Relaxed structures: HfTiSi2

In HfTiSi2, every Ti atom was replaced by Zr, Ta or W. Each began in the structure of HfTiSi2, and the atoms and the lattice relaxed within its symmetry.

HfTiSi2 (Cmmm), unstable to distortion according to a learned potential, relaxed in PBE (GPAW):
{"group": "Cmmm", "cell": {"a": 3.781, "b": 4.533, "c": 7.589}, "sites": [["Hf", "2d", 0, 0, 0.5], ["Si", "4l", 0, 0.5, 0.2374], ["Ti", "2a", 0, 0, 0]]}

HfZrSi2 (Cmmm), held on the lattice of HfTiSi2, relaxed in PBE (GPAW):
{"group": "Cmmm", "cell": {"a": 3.781, "b": 4.533, "c": 7.589}, "sites": [["Hf", "2d", 0, 0, 0.5], ["Si", "4l", 0, 0.5, 0.2516], ["Zr", "2a", 0, 0, 0]]}
